Magnetic moments of TlCrF5 (Pmn21)

The starting structure is that of LiVF5 (P21/c), with V replaced by Cr, and Li replaced by Tl.

VASP relaxed the atoms and the lattice in PBE+U, with PBE PAW potentials (F, Cr_pv, Tl_d), a 520 eV cutoff, Gaussian smearing of 0.05 eV, U = 3.7 eV on Cr d and 3×3×3 k-points along the computed cell's own vectors. r2SCAN was run once at that geometry, with no U, from the same starting spins. Its potential for Cr has the 3p shell in the core. The spins are collinear and spin–orbit coupling is left out, so no moment has an orbital part. An atom's moment is the part within a sphere round it, so the atoms' moments needn't add up to the cell's. In a test, such moments on V to Ni lay typically 0.2 to 0.4 μB from measured ordered moments. In a test, a search of spin orders like the one below ended with antiparallel spins for three in four known antiferromagnets, and with parallel ones for seven in eight ferromagnets.

Computing times, on virtual CPUs of a shared Intel Xeon server
Method | k-points | Work | Runs | Total CPU time
PBE+U (VASP) | 3×3×3 | 1 cell of 28 atoms, relaxed | 11 | 7.3 h
r2SCAN (VASP) | 3×3×3 | 1 cell of 28 atoms, fixed geometry | 1 | 2.6 h
A total includes any relaxation, mostly from another method's geometry, and further runs for band edges, spin states, other properties or references, whose cells and meshes can differ.

A machine-learned potential finds that the relaxed structure, once disturbed, distorts and gains about 11 meV per atom or more. The relaxed crystal lies within 0.1 Å of the higher symmetry Immm. In a test of crystals so near a higher symmetry, about one in twenty had stopped over 1 meV per atom short of its minimum. The PBE+U formation energy is against the pure elements, each relaxed by the same method but with no U on Cr. It includes the fitted corrections of Wang et al. (2021) that the Materials Project uses: −0.462 eV for each F and −1.999 eV for each Cr. In a test on known compounds, such values lay typically 0.05 eV per atom from measured enthalpies, and over 0.18 in one case of ten. It doesn't show whether the crystal is stable against other compounds.

Property | Method and value
Net spin moment of the 28-atom cell | PBE+U gives 0.00 μB, r2SCAN gives 0.00 μB
Formation energy | PBE+U gives −2.581 eV/atom
Volume | PBE+U gives 16.43 Å³ per atom

In PBE+U the state given has antiparallel spins that cancel, and a gap at the computed k-points. Its spins started with sizes of 4 μB on Cr. The crystal was first relaxed from a start with parallel spins, and two other patterns of signs were then tried at that geometry. The lower lay 14 meV per atom of Cr below the first state, so it was relaxed in its turn and is the one given. The first had parallel spins, with a net moment of 12.14 μB for this cell. An order that wasn't tried may lie lower. The relaxation kept the symmetry of the atoms and their starting spins. Any distortions of under 0.02 Å were then averaged out. The crystal started in the space group P21/c and ended in Pmn21. That change may belong to this one state at 0 K, and need not be seen in a sample.

The crystal is orthorhombic (Pmn21). Its 28-atom cell in JSON:
{"lattice_angstrom": [[8.5142, 0.0, 0.0684], [0.0, 6.872, 0.0], [-0.0631, 0.0, 7.8622]], "species": ["F", "F", "F", "F", "F", "F", "F", "F", "F", "F", "F", "F", "F", "F", "F", "F", "F", "F", "F", "F", "Cr", "Cr", "Cr", "Cr", "Tl", "Tl", "Tl", "Tl"], "fractional": [[0.0248, 0.2497, 0.1271], [0.0241, 0.25, 0.6272], [0.75, 0.7449, 0.1229], [0.75, 0.7553, 0.6232], [0.75, 0.0384, 0.3715], [0.75, 0.4619, 0.8687], [0.75, 0.4616, 0.3767], [0.75, 0.0382, 0.8739], [0.4752, 0.2497, 0.1271], [0.4759, 0.25, 0.6272], [0.5248, 0.7497, 0.3729], [0.5241, 0.75, 0.8728], [0.25, 0.9616, 0.1233], [0.25, 0.5382, 0.6261], [0.25, 0.5384, 0.1285], [0.25, 0.9619, 0.6313], [0.25, 0.2449, 0.3771], [0.25, 0.2553, 0.8768], [0.9752, 0.7497, 0.3729], [0.9759, 0.75, 0.8728], [0.75, 0.75, 0.3736], [0.75, 0.75, 0.8732], [0.25, 0.25, 0.1264], [0.25, 0.25, 0.6268], [0.75, 0.2541, 0.1226], [0.75, 0.2462, 0.6224], [0.25, 0.7541, 0.3774], [0.25, 0.7462, 0.8776]]}

Spin moments in μB, in the same order of atoms:
PBE+U: 0.02 −0.02 0.00 0.00 −0.02 0.02 −0.02 0.02 0.02 −0.02 0.02 −0.02 −0.02 0.02 −0.02 0.02 0.00 0.00 0.02 −0.02 2.93 −2.93 2.93 −2.93 0.11 −0.11 0.11 −0.11
r2SCAN: 0.05 −0.05 0.00 0.00 −0.01 0.01 −0.01 0.01 0.05 −0.05 0.05 −0.05 −0.01 0.01 −0.01 0.01 0.00 0.00 0.05 −0.05 2.88 −2.88 2.88 −2.88 0.24 −0.24 0.24 −0.24